Relaxed structures: Mg3Pd

Films of Mg3Pd with (11-20) faces were cut to different thicknesses. Each has the bulk's composition, and bare surfaces. The in-plane lattice was held at the bulk's, and all atoms relaxed.

Mg3Pd (P63/mmc), relaxed in r2SCAN:
{"group": "P6_3/mmc", "cell": {"a": 4.634, "c": 8.342}, "sites": [["Mg", "2b", 0, 0, 0.25], ["Mg", "4f", "1/3", "2/3", 0.576], ["Pd", "2c", "1/3", "2/3", 0.25]]}

Mg3Pd (P63/mmc), relaxed in PBEsol:
{"group": "P6_3/mmc", "cell": {"a": 4.615, "c": 8.327}, "sites": [["Mg", "2b", 0, 0, 0.25], ["Mg", "4f", "1/3", "2/3", 0.576], ["Pd", "2c", "1/3", "2/3", 0.25]]}

The (11-20) surface of Mg3Pd (P63/mmc), 4.6 Å film, relaxed in r2SCAN:
16
Lattice="8.3418 0 0 0 8.0269 0 0 0 15.3074" pbc="T T F"
Mg 6.256 3.496 6.183
Mg 2.085 4.531 6.183
Mg 0.589 1.344 6.507
Mg 3.582 1.344 6.507
Mg 4.76 6.683 6.507
Mg 7.753 6.683 6.507
Pd 6.256 1.06 7.105
Pd 2.085 6.967 7.105
Pd 2.085 2.954 8.202
Pd 6.256 5.073 8.202
Mg 4.76 2.669 8.801
Mg 7.753 2.669 8.801
Mg 0.589 5.358 8.801
Mg 3.582 5.358 8.801
Mg 2.085 0.518 9.125
Mg 6.256 7.509 9.125

The (11-20) surface of Mg3Pd (P63/mmc), 4.6 Å film, relaxed in PBEsol:
16
Lattice="8.3273 0 0 0 7.9931 0 0 0 15.3074" pbc="T T F"
Mg 6.246 3.494 6.171
Mg 2.082 4.499 6.171
Mg 0.59 1.341 6.51
Mg 3.574 1.341 6.51
Mg 4.754 6.652 6.51
Mg 7.737 6.652 6.51
Pd 6.246 1.05 7.091
Pd 2.082 6.943 7.091
Pd 2.082 2.946 8.216
Pd 6.246 5.047 8.216
Mg 4.754 2.655 8.797
Mg 7.737 2.655 8.797
Mg 0.59 5.338 8.797
Mg 3.574 5.338 8.797
Mg 2.082 0.503 9.137
Mg 6.246 7.49 9.137

The (11-20) surface of Mg3Pd (P63/mmc), 6.9 Å film, relaxed in r2SCAN:
24
Lattice="8.3418 0 0 0 8.0269 0 0 0 17.6149" pbc="T T F"
Mg 0.584 1.38 6.325
Mg 3.587 1.38 6.325
Mg 4.755 6.647 6.325
Mg 7.758 6.647 6.325
Mg 6.256 3.793 6.409
Mg 2.085 4.233 6.409
Pd 6.256 1.123 6.703
Pd 2.085 6.904 6.703
Mg 2.085 0.289 8.807
Mg 4.799 2.571 8.807
Mg 7.714 2.571 8.807
Pd 2.085 2.927 8.807
Pd 6.256 5.1 8.807
Mg 0.628 5.456 8.807
Mg 3.543 5.456 8.807
Mg 6.256 7.738 8.807
Pd 6.256 1.123 10.912
Pd 2.085 6.904 10.912
Mg 6.256 3.793 11.206
Mg 2.085 4.233 11.206
Mg 0.584 1.38 11.29
Mg 3.587 1.38 11.29
Mg 4.755 6.647 11.29
Mg 7.758 6.647 11.29

The (11-20) surface of Mg3Pd (P63/mmc), 6.9 Å film, relaxed in PBEsol:
24
Lattice="8.3273 0 0 0 7.9931 0 0 0 17.6149" pbc="T T F"
Mg 0.584 1.372 6.328
Mg 3.579 1.372 6.328
Mg 4.748 6.621 6.328
Mg 7.743 6.621 6.328
Mg 6.246 3.772 6.4
Mg 2.082 4.221 6.4
Pd 6.246 1.115 6.709
Pd 2.082 6.878 6.709
Mg 2.082 0.307 8.807
Mg 4.789 2.552 8.807
Mg 7.702 2.552 8.807
Pd 2.082 2.941 8.807
Pd 6.246 5.053 8.807
Mg 0.625 5.441 8.807
Mg 3.538 5.441 8.807
Mg 6.246 7.686 8.807
Pd 6.246 1.115 10.906
Pd 2.082 6.878 10.906
Mg 6.246 3.772 11.215
Mg 2.082 4.221 11.215
Mg 0.584 1.372 11.287
Mg 3.579 1.372 11.287
Mg 4.748 6.621 11.287
Mg 7.743 6.621 11.287

The (11-20) surface of Mg3Pd (P63/mmc), 9.2 Å film, relaxed in r2SCAN:
32
Lattice="8.3418 0 0 0 8.0269 0 0 0 19.9223" pbc="T T F"
Mg 0.606 1.332 6.433
Mg 3.565 1.332 6.433
Mg 6.256 3.795 6.369
Mg 2.085 4.232 6.369
Mg 4.777 6.694 6.433
Mg 7.736 6.694 6.433
Pd 6.256 1.154 6.732
Pd 2.085 6.873 6.732
Pd 2.085 2.742 8.641
Pd 6.256 5.285 8.641
Mg 4.794 2.631 8.74
Mg 7.719 2.631 8.74
Mg 0.623 5.395 8.74
Mg 3.548 5.395 8.74
Mg 2.085 0.073 8.948
Mg 6.256 7.954 8.948
Mg 6.256 3.94 10.974
Mg 2.085 4.087 10.974
Mg 0.623 1.382 11.182
Mg 3.548 1.382 11.182
Mg 4.794 6.645 11.182
Mg 7.719 6.645 11.182
Pd 6.256 1.271 11.282
Pd 2.085 6.756 11.282
Pd 2.085 2.859 13.191
Pd 6.256 5.168 13.191
Mg 4.777 2.681 13.489
Mg 7.736 2.681 13.489
Mg 0.606 5.346 13.489
Mg 3.565 5.346 13.489
Mg 2.085 0.219 13.553
Mg 6.256 7.808 13.553

The (11-20) surface of Mg3Pd (P63/mmc), 9.2 Å film, relaxed in PBEsol:
32
Lattice="8.3273 0 0 0 7.9931 0 0 0 19.9223" pbc="T T F"
Mg 6.246 3.771 6.349
Mg 2.082 4.222 6.349
Mg 0.607 1.325 6.44
Mg 3.557 1.325 6.44
Mg 4.77 6.668 6.44
Mg 7.721 6.668 6.44
Pd 6.246 1.145 6.742
Pd 2.082 6.849 6.742
Pd 2.082 2.75 8.626
Pd 6.246 5.243 8.626
Mg 4.785 2.617 8.736
Mg 7.706 2.617 8.736
Mg 0.621 5.376 8.736
Mg 3.543 5.376 8.736
Mg 2.082 0.086 8.957
Mg 6.246 7.907 8.957
Mg 6.246 3.911 10.965
Mg 2.082 4.082 10.965
Mg 0.621 1.379 11.187
Mg 3.543 1.379 11.187
Mg 4.785 6.614 11.187
Mg 7.706 6.614 11.187
Pd 6.246 1.247 11.297
Pd 2.082 6.746 11.297
Pd 2.082 2.852 13.181
Pd 6.246 5.141 13.181
Mg 4.77 2.672 13.483
Mg 7.721 2.672 13.483
Mg 0.607 5.321 13.483
Mg 3.557 5.321 13.483
Mg 2.082 0.226 13.573
Mg 6.246 7.767 13.573

The (11-20) surface of Mg3Pd (P63/mmc), 11.5 Å film, relaxed in r2SCAN:
40
Lattice="8.3418 0 0 0 8.0269 0 0 0 22.2297" pbc="T T F"
Mg 6.256 3.787 6.381
Mg 2.085 4.24 6.381
Mg 0.594 1.358 6.456
Mg 3.577 1.358 6.456
Mg 4.765 6.668 6.456
Mg 7.748 6.668 6.456
Pd 6.256 1.148 6.697
Pd 2.085 6.879 6.697
Pd 2.085 2.741 8.66
Pd 6.256 5.286 8.66
Mg 4.818 2.665 8.802
Mg 7.695 2.665 8.802
Mg 0.647 5.362 8.802
Mg 3.524 5.362 8.802
Mg 2.085 0.071 8.895
Mg 6.256 7.956 8.895
Mg 0.61 1.35 11.115
Mg 3.561 1.35 11.115
Pd 6.256 1.368 11.115
Mg 2.085 3.971 11.115
Mg 6.256 4.056 11.115
Pd 2.085 6.659 11.115
Mg 4.781 6.677 11.115
Mg 7.732 6.677 11.115
Mg 2.085 0.071 13.335
Mg 6.256 7.956 13.335
Mg 4.818 2.665 13.428
Mg 7.695 2.665 13.428
Mg 0.647 5.362 13.428
Mg 3.524 5.362 13.428
Pd 2.085 2.741 13.569
Pd 6.256 5.286 13.569
Pd 6.256 1.148 15.533
Pd 2.085 6.879 15.533
Mg 0.594 1.358 15.773
Mg 3.577 1.358 15.773
Mg 6.256 3.787 15.849
Mg 2.085 4.24 15.849
Mg 4.765 6.668 15.773
Mg 7.748 6.668 15.773

The (11-20) surface of Mg3Pd (P63/mmc), 11.5 Å film, relaxed in PBEsol:
40
Lattice="8.3273 0 0 0 7.9931 0 0 0 22.2297" pbc="T T F"
Mg 6.246 3.77 6.373
Mg 2.082 4.223 6.373
Mg 0.594 1.35 6.472
Mg 3.569 1.35 6.472
Mg 4.758 6.643 6.472
Mg 7.733 6.643 6.472
Pd 6.246 1.144 6.712
Pd 2.082 6.849 6.712
Pd 2.082 2.746 8.663
Pd 6.246 5.248 8.663
Mg 4.811 2.652 8.805
Mg 7.68 2.652 8.805
Mg 0.647 5.341 8.805
Mg 3.517 5.341 8.805
Mg 2.082 0.082 8.904
Mg 6.246 7.911 8.904
Mg 0.607 1.348 11.115
Mg 3.557 1.348 11.115
Pd 6.246 1.358 11.115
Mg 2.082 3.958 11.115
Mg 6.246 4.035 11.115
Pd 2.082 6.635 11.115
Mg 4.771 6.646 11.115
Mg 7.72 6.646 11.115
Mg 2.082 0.082 13.326
Mg 6.246 7.911 13.326
Mg 4.811 2.652 13.424
Mg 7.68 2.652 13.424
Mg 0.647 5.341 13.424
Mg 3.517 5.341 13.424
Pd 2.082 2.746 13.567
Pd 6.246 5.248 13.567
Pd 6.246 1.144 15.518
Pd 2.082 6.849 15.518
Mg 0.594 1.35 15.758
Mg 3.569 1.35 15.758
Mg 4.758 6.643 15.758
Mg 7.733 6.643 15.758
Mg 6.246 3.77 15.857
Mg 2.082 4.223 15.857
